Crystal record: Hg8SeTe7 (P3m1)

Hg8SeTe7 was built from Zn8SeTe7 (P3m1; itself made from ZnTe by substitution) by replacing Zn by Hg.

Method
Structure relaxed by r2SCAN in our DFT code. Relaxed separately: the hybrid HSE06 (our DFT code) and PBEsol (our DFT code).

Computing times, on virtual CPUs of a shared AMD EPYC server
Method | k-points | One run
r2SCAN (our DFT code) | 6×6×1 | 98 s on 2 CPUs
PBEsol (our DFT code) | 6×6×1 | 74 s on 1 CPU
r2SCAN+rVV10 (our DFT code) | 6×6×1 | 53 s on 2 CPUs
TASK (VASP) | 6×6×1 | not given
r2SCAN0 (VASP) | 3×3×1 | not given
HSE06 (our DFT code) | 6×6×1 | 2.8 min on 8 CPUs
One run is the wall time to compute the 16-atom cell from scratch, at fixed geometry with those k-points, plus any analysis of its bands, orbitals and charges, which differs between methods.

Properties
Property | Method and value
Formation energy (eV/atom) | r2SCAN gives −0.192, HSE06 gives −0.272, PBEsol gives −0.140
Volume per atom (Å³) | r2SCAN gives 34.80, HSE06 gives 34.66, PBEsol gives 33.81
Highest TO phonon at Γ (cm⁻¹) | r2SCAN gives 158, HSE06 gives 162, PBEsol gives 158

It has no band gap in r2SCAN. It has none in HSE06 either. r2SCAN0 typically makes a semiconductor's gap 0.7 eV too wide. The hybrid r2SCAN0 in the program VASP disagrees on the band gap, giving 0.51 eV.

Stability
At 0 K, r2SCAN finds no imaginary vibration at the zone centre.

Structure
The crystal is trigonal (P3m1). Its primitive cell in extended XYZ format, in Å:
16
Lattice="2.3053 0 3.9929 -4.6106 0 0 0 -30.2479 0" pbc="T T T"
Hg -2.305 -0.085 1.331
Hg 0 -3.917 2.662
Hg -2.305 -7.733 1.331
Hg 0 -11.16 2.662
Hg -2.305 -15 1.331
Hg 0 -18.834 2.662
Hg -2.305 -22.667 1.331
Hg 0 -26.5 2.662
Se -2.305 -10.422 1.331
Te -2.305 -2.928 1.331
Te 0 -6.758 2.662
Te 0 -14.023 2.662
Te -2.305 -17.852 1.331
Te 0 -21.683 2.662
Te -2.305 -25.514 1.331
Te 0 -29.345 2.662